Relaxed structures from a DFT study of B on Se's site in As2Se3 (C2/m)

They can include metastable forms and reference structures, such as a clean host or a free molecule. Learned potentials proposed many of the starting structures, and made any amorphous part.

A periodic cell (20 As, 1 B and 29 Se atoms, net moment 1 μB), relaxed in HSE06:
50
Lattice="-0.8078 0 9.4708 6.8407 -9.333 0.0162 6.8407 9.333 0.0162" pbc="T T T"
Se 5.126 -5.649 0.11
Se 5.08 -1.948 0.327
Se 4.895 5.627 0.411
Se 4.937 1.909 0.516
As 9.277 0.056 1.082
As 2.71 -1.756 1.222
As 2.595 1.567 1.199
As 9.418 3.693 1.329
As 9.302 -3.924 1.683
Se 6.954 -7.633 2.476
Se 7.108 7.46 2.506
Se 7.423 -0.013 2.646
Se 7.216 3.825 2.692
Se 6.973 -3.87 2.762
Se 10.39 1.934 3.133
Se 10.376 -1.98 3.195
Se 3.313 0.088 3.281
Se 3.138 3.738 3.382
Se 3.445 -3.657 3.457
As 1.019 -0.037 3.925
As 7.681 -5.782 4.021
As 7.975 5.678 4.086
As 8.312 1.87 4.171
As 8.4 -1.704 4.385
As 4.619 -5.281 5.091
As 11.704 -0.128 5.347
As 4.738 -1.685 5.407
As 4.774 1.928 5.517
As 4.78 5.558 5.465
Se 9.351 -0.015 5.984
Se 9.431 3.644 6.342
Se 2.493 -1.757 6.388
Se 2.515 1.886 6.448
Se 9.394 -3.594 6.513
Se 5.727 -3.604 6.563
Se 5.673 -7.543 6.652
Se 5.826 0.095 6.709
Se 5.778 3.757 6.825
Se 5.724 7.437 6.81
As 10.479 2.071 7.972
As 2.955 -0.006 8.085
As 3.416 -3.613 8.299
As 10.004 -2.082 8.37
As 3.302 3.624 8.482
Se 7.657 -1.862 9.202
Se -0.65 -0.116 9.233
Se 7.901 5.687 9.21
Se 7.814 -5.753 9.304
Se 7.591 1.992 9.34
B 1.294 -0.124 9.433

A periodic cell (20 As, 1 B and 29 Se atoms, charge -2, net moment 1 μB), relaxed in HSE06:
50
Lattice="-0.8078 0 9.4708 6.8407 -9.333 0.0162 6.8407 9.333 0.0162" pbc="T T T"
B 2.081 -0.075 0.087
Se 5.016 -1.782 0.236
Se 4.899 1.814 0.265
Se 4.981 -5.656 0.4
Se 4.849 5.717 0.384
As 9.586 -0.147 0.773
As 2.557 1.706 1.147
As 2.575 -1.735 1.299
As 9.632 3.666 1.521
As 9.603 -3.791 1.604
Se 7.116 7.488 2.557
Se 7.066 -7.454 2.7
Se 6.956 -0.008 2.827
Se 7.011 3.697 2.764
Se 6.979 -3.758 2.904
Se 10.173 -1.905 3.19
Se 10.203 1.828 3.155
Se 3.443 3.765 3.185
Se 3.402 -3.866 3.321
Se 3.361 0.031 3.398
As 1.096 0.021 4.016
As 7.975 5.564 4.038
As 7.976 -1.838 4.143
As 7.997 1.806 4.092
As 8.08 -5.557 4.177
As 4.814 -5.568 5.301
As 4.83 -1.831 5.441
As 4.76 5.597 5.398
As 11.762 -0.013 5.532
As 4.808 1.857 5.466
Se 9.456 0.014 6.163
Se 9.376 -3.755 6.266
Se 2.594 -1.938 6.322
Se 2.563 1.91 6.311
Se 9.509 3.625 6.402
Se 5.807 -3.749 6.681
Se 5.844 -7.459 6.818
Se 5.79 0.014 6.759
Se 5.738 3.756 6.755
Se 5.749 7.457 6.873
As 10.212 2.034 8.142
As 3.166 3.709 8.099
As 3.265 -3.525 8.217
As 9.906 -1.659 8.388
As 3.038 0.02 8.355
Se 7.632 -1.898 9.098
Se -0.616 -0.001 9.104
Se 7.912 1.863 9.078
Se 7.782 -5.783 9.168
Se 7.85 5.798 9.2

A periodic cell (20 As, 1 B and 29 Se atoms, charge -3), relaxed in HSE06:
50
Lattice="-0.8078 0 9.4708 6.8407 -9.333 0.0162 6.8407 9.333 0.0162" pbc="T T T"
Se 5.071 -2.001 0.211
Se 5.066 2.007 0.204
Se 4.985 -5.635 0.281
Se 11.809 -0.002 0.322
Se 4.986 5.641 0.276
As 2.61 -1.619 1.09
As 2.611 1.618 1.087
As 9.509 -3.751 1.236
As 9.54 -0.001 1.305
As 9.513 3.762 1.252
Se 7.043 0.001 2.725
Se 7.099 -3.793 2.788
Se 7.099 3.79 2.788
Se 7.198 -7.499 2.88
Se 7.192 7.499 2.875
Se 10.244 -1.812 3.138
Se 10.248 1.813 3.14
Se 3.542 -3.789 3.323
Se 3.547 3.783 3.331
Se 3.562 -0.004 3.466
As 8.053 -1.871 4.059
As 8.056 1.867 4.059
As 8.158 -5.617 4.183
As 8.161 5.617 4.177
As 1.315 -0.006 4.27
As 4.707 -5.509 5.286
As 4.69 -1.774 5.321
As 4.694 1.784 5.326
As 4.683 5.493 5.255
As 11.751 0.001 5.536
Se 9.363 -3.654 6.251
Se 2.513 -1.87 6.347
Se 9.458 0.002 6.277
Se 2.512 1.871 6.348
Se 9.372 3.655 6.26
Se 5.799 0.001 6.599
Se 5.712 -3.789 6.7
Se 5.709 3.791 6.683
Se 5.777 -7.468 6.834
Se 5.769 7.474 6.837
As 10.202 -1.879 8.126
As 10.187 1.886 8.127
As 3.393 -3.706 8.175
As 3.381 3.709 8.167
As 3.149 0.001 8.303
Se 7.865 -5.611 9.162
Se 7.856 -1.929 9.171
Se 7.858 1.93 9.168
Se 7.866 5.616 9.177
B 1.548 -0.001 9.474

A periodic cell (20 As, 1 B and 29 Se atoms, charge +3), relaxed in HSE06:
50
Lattice="-0.8078 0 9.4708 6.8407 -9.333 0.0162 6.8407 9.333 0.0162" pbc="T T T"
Se 5.235 -5.468 0.325
Se 5.121 -1.743 0.281
Se 4.979 5.389 0.347
Se 4.881 1.816 0.515
As 2.84 -1.712 1.101
As 9.848 0.015 1.139
As 9.794 3.916 1.261
As 2.705 1.877 1.616
As 9.202 -3.811 1.653
Se 7.359 0.203 2.54
Se 7.092 7.324 2.636
Se 7.027 -3.496 2.723
Se 7.244 3.684 2.723
Se 7.051 -7.67 2.989
Se 10.271 -1.965 3.235
Se 3.466 -0.015 3.152
Se 3.276 3.694 3.191
Se 3.496 -3.624 3.253
Se 10.545 1.956 3.43
As 8.029 -1.703 3.992
As 1.218 -0.282 4.056
As 8.178 1.89 4.081
As 8.069 5.578 4.051
As 8.086 -6.132 4.609
As 11.792 0.534 5.037
As 4.848 -5.225 5.223
As 4.911 1.957 5.369
As 4.87 -1.628 5.498
As 4.949 5.605 5.586
Se 2.544 1.774 6.075
Se 9.443 -3.741 6.322
Se 2.633 -1.843 6.422
Se 9.884 0.02 6.405
Se 9.56 3.842 6.372
Se 6.008 -7.155 6.48
Se 5.877 -3.498 6.711
Se 5.708 0.224 6.841
Se 5.78 3.677 6.848
Se 5.872 7.406 6.95
B 11.075 -1.01 7.724
As 3.469 -3.703 8.031
As 10.488 2.097 8.17
As 9.904 -2.539 8.316
As 3.176 3.541 8.461
As 2.936 -0.222 8.553
Se 8.226 1.919 9.144
Se 7.901 -1.709 9.203
Se 8.048 5.551 9.155
Se 7.747 -5.645 9.316
Se 11.401 -0.037 9.492

A periodic cell (20 As, 1 B and 29 Se atoms, charge +2, net moment 1 μB), relaxed in HSE06:
50
Lattice="-0.8078 0 9.4708 6.8407 -9.333 0.0162 6.8407 9.333 0.0162" pbc="T T T"
Se 5.135 -5.55 0.179
Se 11.87 0.108 0.307
Se 4.737 1.746 0.278
Se 4.923 5.603 0.273
Se 4.946 -1.825 0.416
As 9.463 0.046 1.179
As 2.548 2.231 1.203
As 9.356 -3.514 1.257
B 3.268 -1.012 1.292
As 9.302 3.456 1.437
As 2.017 -2.536 1.696
Se 6.852 7.779 2.431
Se 6.973 -3.652 2.464
Se 6.967 -0.03 2.469
Se 7.123 3.597 2.607
Se 3.39 3.771 2.879
Se 6.958 -7.305 2.976
Se 3.417 0.055 2.993
Se 10.088 -1.923 3.099
Se 10.109 1.768 3.154
Se 3.797 -3.929 3.482
As 7.767 -1.888 3.84
As 1.135 0.046 3.905
As 7.81 1.73 3.923
As 8.267 -5.794 4.332
As 8.646 5.59 4.835
As 4.908 -5.225 5.324
As 4.846 -1.666 5.327
As 4.932 1.97 5.257
As 5.006 5.615 5.377
As 12.006 -0.031 5.541
Se 2.57 1.919 5.852
Se 2.524 -1.81 6.071
Se 9.697 -0.061 6.151
Se 9.496 3.772 6.245
Se 9.56 -3.66 6.273
Se 5.778 -3.442 6.719
Se 5.884 3.748 6.675
Se 5.54 0.187 6.758
Se 5.991 7.342 6.776
Se 5.976 -7.713 7.051
As 10.178 -1.762 8.048
As 3.267 4.004 8.089
As 10.509 1.866 8.192
As 3.298 -3.782 8.342
Se 7.88 -1.74 8.928
As 2.66 -0.139 8.907
Se 7.82 -5.473 8.964
Se 7.89 1.889 9.155
Se 7.701 5.563 9.17

A periodic cell (20 As, 1 B and 29 Se atoms, charge -1), relaxed in HSE06:
50
Lattice="-0.8078 0 9.4708 6.8407 -9.333 0.0162 6.8407 9.333 0.0162" pbc="T T T"
Se 5.226 5.888 0.242
Se 5.061 -5.615 0.26
Se 4.735 1.866 0.319
Se 5.05 -1.922 0.397
Se 11.846 0.254 0.801
As 2.343 1.615 0.855
As 9.758 -3.413 1.084
As 9.411 0.044 1.18
As 2.603 -1.697 1.252
As 9.271 3.926 1.46
Se 7.072 3.832 2.635
Se 7.029 7.545 2.589
Se 7.112 -3.96 2.792
Se 6.967 -7.447 2.932
Se 7.036 -0.158 2.982
Se 10.219 -1.982 3.057
Se 3.341 -0.024 3.171
Se 3.254 -3.739 3.347
Se 3.508 3.59 3.277
Se 10.309 1.851 3.461
As 1.131 -0.041 4.042
As 7.815 5.67 4.008
As 8.046 -2.139 4.115
As 8.096 -5.636 4.287
As 8.119 1.357 4.535
As 4.504 5.078 4.923
As 11.504 0.434 5.021
As 4.653 -5.419 5.332
As 4.865 1.603 5.31
As 4.881 -1.88 5.442
Se 9.336 -0.109 6.045
Se 9.369 -3.822 6.163
Se 2.646 -1.884 6.334
Se 2.615 1.685 6.266
Se 5.729 3.541 6.437
Se 9.34 3.741 6.443
Se 5.666 -7.342 6.541
Se 5.781 -3.735 6.784
Se 5.909 -0.097 6.751
As 3.148 3.414 7.944
Se 6.747 8.523 7.951
As 3.174 -0.23 8.214
As 10.1 2.136 8.18
As 3.432 -3.713 8.359
As 11.268 -1.34 8.526
Se 7.729 -5.866 8.78
Se 8.11 -1.7 9.052
Se 7.801 1.966 9.182
Se 7.852 5.588 9.237
B 1.327 -0.227 9.254

A periodic cell (20 As, 1 B and 29 Se atoms, charge -3), relaxed in HSE06:
50
Lattice="-0.8078 0 9.4708 6.8407 -9.333 0.0162 6.8407 9.333 0.0162" pbc="T T T"
Se 4.886 -5.566 0.317
Se 4.817 1.741 0.349
Se 4.998 5.348 0.298
Se 4.979 -1.939 0.422
Se 11.875 0.276 0.446
As 2.439 1.741 0.87
As 9.618 -3.607 1.115
As 9.485 -0.064 1.089
As 2.556 -1.619 1.224
As 9.269 3.877 1.59
Se 6.995 7.647 2.63
Se 6.989 3.925 2.702
Se 7.091 -0.253 2.847
Se 7.061 -3.977 2.866
Se 7.011 -7.389 3.03
Se 10.312 -2.058 3.006
Se 3.354 -0.02 3.155
Se 3.224 -3.738 3.274
Se 10.272 1.784 3.303
Se 3.514 3.585 3.308
As 8.107 -2.105 4.02
As 7.789 5.772 4.005
As 1.21 0.017 4.158
As 8.113 -5.665 4.341
As 8.183 1.438 4.324
As 4.611 5.034 4.928
As 4.526 -5.55 5.316
As 4.815 1.571 5.31
As 4.855 -1.968 5.389
As 11.438 0.037 5.832
Se 2.646 -1.926 6.239
Se 9.082 0.052 6.167
Se 2.604 1.657 6.235
Se 9.584 -3.734 6.313
Se 5.792 3.496 6.44
Se 9.192 3.776 6.395
Se 5.607 -7.279 6.7
Se 5.714 -3.833 6.713
Se 5.912 -0.148 6.67
Se 0.18 -0.516 7.763
As 3.331 3.781 8.035
As 11.581 -1.208 8.079
As 9.935 2.194 8.203
As 3.264 -3.663 8.334
As 3.281 -0.081 8.256
Se 7.858 -5.715 8.774
Se 8.118 -1.859 9.025
Se 7.713 1.858 9.225
Se 7.782 5.631 9.239
B 1.431 -0.082 9.267

A periodic cell (20 As, 1 B and 29 Se atoms, charge +1), relaxed in DD-RSH-CAM:
50
Lattice="-0.8078 0 9.4708 6.8407 -9.333 0.0162 6.8407 9.333 0.0162" pbc="T T T"
Se 5.035 -5.621 0.178
Se 5.162 -1.931 0.168
Se 4.976 1.69 0.258
Se 11.849 0.056 0.537
Se 5.036 5.565 0.516
As 2.63 1.622 0.852
As 2.734 -1.857 1.149
As 9.553 3.808 1.098
As 9.536 0.012 1.296
As 9.587 -3.695 1.361
Se 7.18 7.486 2.646
Se 7.144 3.657 2.822
Se 7.072 -7.442 2.891
Se 6.99 -3.829 2.894
Se 6.965 0.031 2.939
Se 10.118 -1.923 3.189
Se 10.344 1.853 3.35
Se 3.509 3.676 3.334
Se 3.488 -3.76 3.362
Se 3.428 -0.01 3.457
As 1.135 -0.048 4.146
As 8.052 5.626 4.095
As 8.018 -5.626 4.249
As 7.92 -1.89 4.183
As 8.034 1.85 4.26
As 4.564 5.187 5.033
As 4.521 -1.864 5.119
As 11.4 0.365 5.09
As 4.64 -5.438 5.227
As 4.639 1.688 5.274
Se 2.452 -1.898 6.338
Se 9.39 -0.052 6.287
Se 9.315 3.72 6.333
Se 9.407 -3.78 6.36
Se 2.478 1.808 6.351
Se 5.678 3.643 6.517
Se 5.637 -7.379 6.576
Se 5.643 -3.706 6.686
Se 5.529 -0.113 6.745
As 3.211 3.661 7.876
As 3.485 -3.683 8.024
As 10.177 1.972 7.965
Se 0.005 -0.586 8.06
As 3.44 -0.121 8.226
As 10.684 -1.842 8.506
Se 7.844 -5.769 9.027
Se 8.267 -1.867 9.056
Se 7.865 1.952 9.154
Se 7.833 5.694 9.188
B 1.399 -0.213 9.291

A periodic cell (20 As, 1 B and 29 Se atoms, net moment 1 μB), relaxed in DD-RSH-CAM:
50
Lattice="-0.8078 0 9.4708 6.8407 -9.333 0.0162 6.8407 9.333 0.0162" pbc="T T T"
Se 4.991 -5.648 0.249
Se 4.949 5.638 0.317
Se 5.023 -1.901 0.351
Se 4.983 1.893 0.403
As 9.323 0.021 1.09
As 2.643 -1.691 1.245
As 2.619 1.638 1.218
As 9.471 3.759 1.461
As 9.455 -3.815 1.554
Se 7.011 -7.543 2.453
Se 7.046 7.516 2.457
Se 7.405 -0.008 2.585
Se 7.124 3.746 2.733
Se 7.077 -3.737 2.75
Se 10.363 -1.93 3.169
Se 10.362 1.913 3.15
Se 3.304 0.031 3.276
Se 3.344 -3.738 3.43
Se 3.271 3.752 3.395
As 0.99 -0.005 3.905
As 7.82 -5.683 4.01
As 7.897 5.671 4.033
As 8.284 -1.815 4.238
As 8.267 1.856 4.195
As 4.755 -5.485 5.293
As 4.758 -1.814 5.432
As 11.686 -0.03 5.443
As 4.793 5.544 5.383
As 4.772 1.86 5.462
Se 9.353 -0.008 6.039
Se 9.42 -3.618 6.427
Se 2.499 -1.823 6.397
Se 2.508 1.854 6.406
Se 9.43 3.625 6.382
Se 5.761 -3.691 6.685
Se 5.81 0.016 6.689
Se 5.775 3.719 6.749
Se 5.661 -7.484 6.845
Se 5.702 7.468 6.857
As 2.984 -0.004 8.109
As 10.21 2.046 8.141
As 10.087 -2.056 8.236
As 3.337 -3.586 8.319
As 3.314 3.592 8.357
Se -0.651 -0.021 9.158
Se 7.844 -5.728 9.271
Se 7.691 -1.947 9.255
Se 7.679 1.985 9.297
Se 7.863 5.711 9.253
B 1.29 -0.038 9.437

A periodic cell (20 As, 1 B and 29 Se atoms, charge -2, net moment 1 μB), relaxed in DD-RSH-CAM:
50
Lattice="-0.8078 0 9.4708 6.8407 -9.333 0.0162 6.8407 9.333 0.0162" pbc="T T T"
B 2.03 -0.023 0.106
Se 4.961 -5.622 0.342
Se 4.947 -1.802 0.253
Se 4.918 1.802 0.259
Se 4.931 5.629 0.35
As 9.828 -0.024 0.801
As 2.555 1.733 1.24
As 2.565 -1.754 1.27
As 9.577 -3.723 1.499
As 9.582 3.692 1.464
Se 7.059 -7.455 2.666
Se 7.076 7.458 2.65
Se 7.042 -3.714 2.803
Se 7.004 -0.002 2.77
Se 7.052 3.709 2.778
Se 10.238 -1.864 3.177
Se 10.238 1.851 3.168
Se 3.436 -3.781 3.286
Se 3.427 3.771 3.256
Se 3.353 0.008 3.353
As 1.095 0.005 4.034
As 8.048 -5.567 4.128
As 8.021 -1.808 4.093
As 8.022 1.806 4.08
As 8.044 5.568 4.112
As 4.719 -5.539 5.262
As 4.723 5.561 5.31
As 4.75 -1.824 5.436
As 4.745 1.831 5.445
As 11.75 -0.001 5.531
Se 9.453 0.001 6.224
Se 2.505 -1.886 6.334
Se 2.5 1.883 6.34
Se 9.418 -3.661 6.351
Se 9.442 3.642 6.368
Se 5.729 -3.713 6.69
Se 5.722 3.715 6.715
Se 5.758 -7.439 6.849
Se 5.729 0.004 6.773
Se 5.745 7.449 6.871
As 3.254 -3.622 8.204
As 10.118 -1.863 8.225
As 10.191 1.926 8.171
As 3.236 3.654 8.194
As 2.969 0.003 8.334
Se -0.672 0.001 9.149
Se 7.808 -5.722 9.21
Se 7.825 -1.857 9.201
Se 7.871 1.857 9.189
Se 7.821 5.716 9.206

A periodic cell (20 As, 1 B and 29 Se atoms, charge -3), relaxed in DD-RSH-CAM:
50
Lattice="-0.8078 0 9.4708 6.8407 -9.333 0.0162 6.8407 9.333 0.0162" pbc="T T T"
Se 5.077 -1.999 0.214
Se 5.069 2.003 0.207
Se 4.996 -5.632 0.277
Se 11.826 -0.002 0.312
Se 4.996 5.636 0.27
As 2.602 -1.625 1.097
As 2.599 1.626 1.093
As 9.505 -3.754 1.253
As 9.527 0 1.3
As 9.509 3.762 1.264
Se 7.061 0.002 2.733
Se 7.112 -3.787 2.787
Se 7.115 3.784 2.788
Se 7.209 -7.505 2.877
Se 7.207 7.505 2.878
Se 10.254 -1.824 3.143
Se 10.259 1.824 3.145
Se 3.554 -3.787 3.322
Se 3.555 3.782 3.329
Se 3.58 -0.002 3.459
As 8.059 -1.873 4.077
As 8.063 1.869 4.079
As 8.162 -5.624 4.188
As 8.165 5.62 4.186
As 1.336 -0.004 4.279
As 4.682 5.498 5.245
As 4.702 -5.509 5.27
As 4.692 -1.759 5.313
As 4.693 1.77 5.316
As 11.755 0.002 5.528
Se 9.357 -3.659 6.247
Se 2.509 -1.876 6.327
Se 9.455 0.003 6.267
Se 2.506 1.878 6.328
Se 9.366 3.66 6.255
Se 5.779 0.002 6.624
Se 5.692 -3.784 6.691
Se 5.686 3.783 6.674
Se 5.765 -7.464 6.835
Se 5.759 7.469 6.836
As 10.199 -1.873 8.135
As 10.187 1.879 8.136
As 3.395 -3.708 8.177
As 3.384 3.71 8.167
As 3.147 0.001 8.299
Se 7.851 -5.618 9.155
Se 7.841 -1.923 9.178
Se 7.843 1.925 9.175
Se 7.853 5.625 9.172
B 1.533 0 9.472

A periodic cell (20 As, 1 B and 29 Se atoms, charge +3), relaxed in DD-RSH-CAM:
50
Lattice="-0.8078 0 9.4708 6.8407 -9.333 0.0162 6.8407 9.333 0.0162" pbc="T T T"
Se 5.23 -5.462 0.306
Se 5.112 -1.753 0.267
Se 4.975 5.392 0.361
Se 4.886 1.795 0.483
As 2.824 -1.729 1.13
As 9.826 0.011 1.165
As 9.776 3.913 1.249
As 9.216 -3.823 1.636
As 2.703 1.875 1.602
Se 7.376 0.196 2.534
Se 7.107 7.348 2.65
Se 7.035 -3.524 2.74
Se 7.254 3.685 2.72
Se 7.066 -7.643 2.976
Se 3.51 -3.62 3.25
Se 10.28 -1.971 3.228
Se 3.481 -0.008 3.172
Se 3.296 3.689 3.19
Se 10.551 1.95 3.404
As 8.03 -1.723 4.005
As 1.234 -0.252 4.086
As 8.19 1.892 4.1
As 8.081 5.585 4.064
As 8.089 -6.103 4.602
As 11.808 0.524 5.032
As 4.822 -5.231 5.21
As 4.914 1.95 5.387
As 4.872 -1.632 5.497
As 4.949 5.607 5.578
Se 2.544 1.792 6.084
Se 9.44 -3.746 6.322
Se 2.622 -1.842 6.385
Se 9.883 0.023 6.395
Se 9.533 3.837 6.362
Se 5.995 -7.159 6.489
Se 5.862 -3.517 6.723
Se 5.733 0.216 6.854
Se 5.788 3.687 6.864
Se 5.867 7.422 6.947
B 11.072 -0.999 7.735
As 3.468 -3.696 8.034
As 10.48 2.088 8.159
As 9.897 -2.534 8.326
As 3.19 3.537 8.426
As 2.927 -0.215 8.546
Se 7.879 -1.728 9.218
Se 8.211 1.925 9.151
Se 8.025 5.567 9.16
Se 7.746 -5.666 9.303
Se 11.409 -0.022 9.495

A periodic cell (20 As, 1 B and 29 Se atoms, charge +2, net moment 1 μB), relaxed in DD-RSH-CAM:
50
Lattice="-0.8078 0 9.4708 6.8407 -9.333 0.0162 6.8407 9.333 0.0162" pbc="T T T"
Se 5.094 -5.555 0.188
Se 11.845 0.09 0.285
Se 4.803 1.774 0.274
Se 4.919 5.618 0.252
Se 4.962 -1.852 0.439
As 9.349 -3.548 1.232
As 9.444 0.012 1.208
As 2.603 2.201 1.238
B 3.28 -1.006 1.296
As 9.301 3.471 1.437
As 2.01 -2.521 1.696
Se 6.849 7.818 2.434
Se 6.969 -3.695 2.487
Se 6.967 -0.047 2.473
Se 7.113 3.6 2.617
Se 6.998 -7.278 2.923
Se 3.417 3.794 2.899
Se 3.441 0.055 2.994
Se 10.098 -1.924 3.081
Se 10.107 1.761 3.156
Se 3.78 -3.922 3.474
As 7.776 -1.914 3.847
As 1.14 0.083 3.915
As 7.805 1.731 3.936
As 8.26 -5.745 4.32
As 8.637 5.598 4.832
As 4.896 -5.257 5.33
As 4.841 -1.691 5.329
As 4.938 1.968 5.261
As 5.04 5.629 5.385
As 11.986 -0.005 5.529
Se 2.571 1.929 5.857
Se 2.51 -1.795 6.073
Se 9.668 -0.045 6.131
Se 9.57 -3.674 6.235
Se 9.472 3.765 6.241
Se 5.766 -3.471 6.744
Se 5.898 3.744 6.7
Se 5.574 0.171 6.753
Se 5.972 7.383 6.819
Se 5.945 -7.647 7.01
As 10.167 -1.77 8.039
As 3.282 3.974 8.063
As 10.416 1.859 8.197
As 3.298 -3.775 8.334
Se 7.856 -1.753 8.933
As 2.733 -0.124 8.897
Se 7.845 -5.52 8.971
Se 7.878 1.885 9.155
Se 7.694 5.555 9.177

A periodic cell (20 As, 1 B and 29 Se atoms, charge -1), relaxed in DD-RSH-CAM:
50
Lattice="-0.8078 0 9.4708 6.8407 -9.333 0.0162 6.8407 9.333 0.0162" pbc="T T T"
Se 5.041 -5.621 0.251
Se 5.084 -1.911 0.348
Se 4.778 1.862 0.3
Se 5.207 5.81 0.285
Se 11.836 0.222 0.768
As 2.368 1.616 0.908
As 9.708 -3.488 1.117
As 2.631 -1.735 1.242
As 9.411 -0.003 1.216
As 9.315 3.879 1.398
Se 7.069 7.508 2.581
Se 7.108 3.784 2.663
Se 7.114 -3.93 2.788
Se 6.999 -7.451 2.86
Se 7.027 -0.103 2.969
Se 10.215 -1.959 3.07
Se 3.373 -0.011 3.195
Se 3.325 -3.73 3.328
Se 3.53 3.596 3.272
Se 10.329 1.85 3.453
As 1.145 -0.037 4.025
As 7.877 5.63 4.015
As 8.04 -2.09 4.13
As 8.095 -5.622 4.272
As 8.102 1.432 4.525
As 4.509 5.113 4.925
As 11.473 0.393 5.048
As 4.622 -5.428 5.276
As 4.83 1.625 5.325
As 4.872 -1.859 5.42
Se 9.336 -3.813 6.137
Se 9.282 -0.08 6.065
Se 2.638 -1.884 6.324
Se 2.568 1.709 6.29
Se 9.317 3.755 6.427
Se 5.646 -7.362 6.541
Se 5.708 3.578 6.47
Se 5.75 -3.74 6.766
Se 5.877 -0.075 6.77
As 3.161 3.452 7.973
Se 6.755 8.521 7.974
As 3.17 -0.196 8.214
As 10.102 2.116 8.159
As 3.438 -3.696 8.298
As 11.244 -1.424 8.523
Se 7.749 -5.806 8.88
Se 8.109 -1.742 9.067
Se 7.795 1.975 9.184
Se 7.841 5.609 9.238
B 1.321 -0.229 9.278

A periodic cell (20 As, 1 B and 29 Se atoms, charge -3), relaxed in DD-RSH-CAM:
50
Lattice="-0.8078 0 9.4708 6.8407 -9.333 0.0162 6.8407 9.333 0.0162" pbc="T T T"
Se 4.888 -5.566 0.31
Se 5.045 -1.939 0.346
Se 4.866 1.766 0.315
Se 5.039 5.339 0.295
Se 11.86 0.286 0.466
As 2.481 1.697 0.928
As 9.645 -3.67 1.092
As 2.589 -1.688 1.205
As 9.491 -0.119 1.151
As 9.314 3.824 1.52
Se 7.07 7.623 2.595
Se 7.01 3.878 2.712
Se 7.085 -3.938 2.828
Se 7.077 -0.194 2.836
Se 7.028 -7.387 2.931
Se 10.314 -1.988 3.043
Se 3.397 -0.024 3.215
Se 3.302 -3.746 3.28
Se 10.27 1.79 3.319
Se 3.524 3.609 3.311
As 8.112 -2.052 4.038
As 7.856 5.714 4.005
As 1.209 0.027 4.115
As 8.09 -5.637 4.303
As 8.148 1.492 4.335
As 4.576 5.106 4.94
As 4.485 -5.571 5.245
As 4.754 1.6 5.321
As 4.831 -1.959 5.362
As 11.388 -0.011 5.858
Se 9.028 0.067 6.203
Se 9.512 -3.748 6.28
Se 2.622 -1.915 6.257
Se 2.544 1.711 6.278
Se 9.168 3.787 6.377
Se 5.715 3.553 6.495
Se 5.566 -7.304 6.686
Se 5.685 -3.83 6.694
Se 5.856 -0.133 6.681
Se 0.159 -0.538 7.794
As 11.541 -1.25 8.137
As 3.353 3.713 8.054
As 3.264 -0.09 8.244
As 9.946 2.166 8.194
As 3.315 -3.652 8.259
Se 7.856 -5.699 8.896
Se 8.197 -1.878 9.005
Se 7.802 5.662 9.234
B 1.416 -0.118 9.289
Se 7.713 1.911 9.259

A periodic cell (20 As and 30 Se atoms), relaxed in DD-RSH-CAM:
50
Lattice="-0.8078 0 9.4708 6.8407 -9.333 0.0162 6.8407 9.333 0.0162" pbc="T T T"
Se 5.003 -5.595 0.275
Se 5.013 -1.861 0.265
Se 11.841 0.007 0.295
Se 5.01 1.879 0.27
Se 4.998 5.599 0.273
As 9.529 -3.736 1.32
As 2.708 -1.863 1.311
As 9.545 0.006 1.337
As 2.703 1.871 1.329
As 9.538 3.736 1.336
Se 7.132 -7.465 2.736
Se 7.12 3.737 2.742
Se 7.142 7.473 2.739
Se 7.125 -3.716 2.758
Se 7.119 -0.002 2.75
Se 3.476 -3.73 3.208
Se 10.319 -1.859 3.227
Se 3.488 0.004 3.208
Se 10.307 1.871 3.23
Se 3.471 3.74 3.22
As 8.084 -5.595 4.106
As 8.101 -1.856 4.124
As 1.265 0.006 4.083
As 8.081 1.869 4.106
As 8.093 5.606 4.098
As 4.755 -5.597 5.393
As 4.78 -1.87 5.397
As 11.608 0.002 5.401
As 4.751 1.858 5.384
As 4.758 5.6 5.387
Se 9.374 -3.722 6.296
Se 2.55 -1.863 6.279
Se 9.387 -0.003 6.302
Se 2.538 1.863 6.286
Se 9.38 3.736 6.302
Se 5.736 -7.461 6.745
Se 5.74 0.005 6.739
Se 5.724 3.729 6.748
Se 5.729 7.476 6.74
Se 5.739 -3.735 6.751
As 3.33 -3.728 8.165
As 10.161 -1.861 8.169
As 3.33 0.009 8.168
As 10.163 1.869 8.194
As 3.335 3.735 8.176
Se 7.859 -5.604 9.243
Se 7.867 -1.866 9.229
Se 1.024 0.006 9.216
Se 7.862 1.871 9.233
Se 7.869 5.609 9.229
